Relaxed structures: BaHgF2Cl2

In BaHgF2Cl2, every Hg atom was replaced by Cu, Zn or Cd. Each began in the structure of BaHgF2Cl2, and the atoms and the lattice relaxed within its symmetry.

BaCdF2Cl2 (R-3m), unstable to distortion according to a learned potential, relaxed in PBEsol (GPAW):
{"group": "R-3m", "cell": {"a": 4.968, "c": 20.074}, "sites": [["Ba", "3b", 0, 0, 0.5], ["Cd", "3a", 0, 0, 0], ["Cl", "6c", 0, 0, 0.1176], ["F", "6c", 0, 0, 0.3731]]}

BaCdF2Cl2 (R-3m), held on the lattice of BaHgF2Cl2, relaxed in PBEsol (GPAW):
{"group": "R-3m", "cell": {"a": 5.172, "c": 19.419}, "sites": [["Ba", "3b", 0, 0, 0.5], ["Cd", "3a", 0, 0, 0], ["Cl", "6c", 0, 0, 0.1211], ["F", "6c", 0, 0, 0.3716]]}
